Orthorhombic Pb2NiVO6 from first principles

Pb2NiVO6 was modelled from Pb2FeVO6 (Pmm2; itself made from PbTiO3 by substitution) by replacing Fe by Ni.

VASP relaxed the cell in PBEsol, with PBE PAW potentials (O, V_sv, Ni, Pb_d), a 520 eV cutoff, Gaussian smearing of 0.1 eV.

Computing times, on virtual CPUs of a shared server
Method | k-points | One run
PBEsol (VASP) | 8×4×6 | 2.7 min on 2 CPUs
One run is the wall time to compute the 10-atom cell from scratch, at fixed geometry with those k-points, plus any analysis of its bands, orbitals and charges, which differs between methods.

A machine-learned potential finds that this structure, once disturbed, distorts and gains at least 24 meV per atom. The density of states is a broadened average over interpolated bands, and can be 20% or more from the value at the Fermi level itself. The properties listed below are for a state with no moment on Ni.

Property | PBEsol
Formation energy (eV/atom) | −1.500
Volume per atom (Å³) | 11.81
Density of states at E_F (states/eV per atom) | 0.24

It has no band gap in PBEsol, and the states at the Fermi level are mainly Ni d and O p. The machine-learned potential MACE-MPA-0 has no result, as it relaxes the crystal to another structure.

The crystal is orthorhombic (Pmm2). Its primitive cell in POSCAR format:
Pb2NiVO6
1.0
3.7484 0 0
0 7.4752 0
0 0 4.2152
O V Ni Pb
6 1 1 2
Direct
0.5 0.7562 0.4885
0 0 0.4959
0.5 0 0.0135
0.5 0.2438 0.4885
0 0.5 0.5054
0.5 0.5 0.9779
0.5 0 0.4092
0.5 0.5 0.4409
0 0.728 0.8998
0 0.272 0.8998